Hexagonal ZrTaTi2Mo2N6 from first principles

This crystal was derived from TaNbMoN3 (P-6; itself made from TaN by substitution) by replacing Nb by Ti, then replacing 50% of the Ta by Zr in an ordered pattern.

The geometry is from r2SCAN (VASP, 520 eV cutoff) under symmetry constraints. Values from PBE (VASP) and the machine-learned potential PET-OMAD-S follow a separate relaxation.

Computing times, on virtual CPUs of a shared server
Method | k-points | One run
r2SCAN (VASP) | 8×8×6 | not given
r2SCAN (GPAW) | 8×8×6 | 8.6 min on 8 CPUs
PBE (VASP) | 8×8×6 | not given
TPSS (VASP) | 8×8×6 | not given
PET-OMAD-S | n/a | under 1 s on 1 CPU
One run is the wall time to compute the 12-atom cell from scratch, at fixed geometry with those k-points, plus any analysis of its bands, orbitals and charges, which differs between methods.

The density of states is a broadened average over interpolated bands, and can be 20% or more from the value at the Fermi level itself.

data_ZrTaTi2Mo2N6
_symmetry_space_group_name_H-M 'P-6'
_symmetry_Int_Tables_number 174
_cell_length_a 5.153
_cell_length_b 5.153
_cell_length_c 5.821
_cell_angle_alpha 90
_cell_angle_beta 90
_cell_angle_gamma 120
loop_
_atom_site_label
_atom_site_fract_x
_atom_site_fract_y
_atom_site_fract_z
N1 0.3837 0.0065 0.2575
Ti1 0 0 0.2534
Mo1 0.6667 0.3333 0
Mo2 0.6667 0.3333 0.5
Zr1 0.3333 0.6667 0
Ta1 0.3333 0.6667 0.5

At 0 K, PET-OMAD-S finds no imaginary vibration in a supercell of 48 atoms. Its r2SCAN energy of mixing from TaTiMoN3 and ZrTiMoN3 in the P-6 structure is −18 meV/atom.

Property | Method and value
Formation energy (eV/atom) | r2SCAN gives −1.272, PBE gives −1.089, PET-OMAD-S gives −1.240
Volume per atom (Å³) | r2SCAN gives 11.16, PBE gives 11.25, PET-OMAD-S gives 10.94
Bulk modulus (GPa) | PET-OMAD-S gives 276
Density of states within 0.4 eV of E_F (states/eV per atom) | r2SCAN gives 0.13, PBE gives 0.15

It has no band gap in r2SCAN.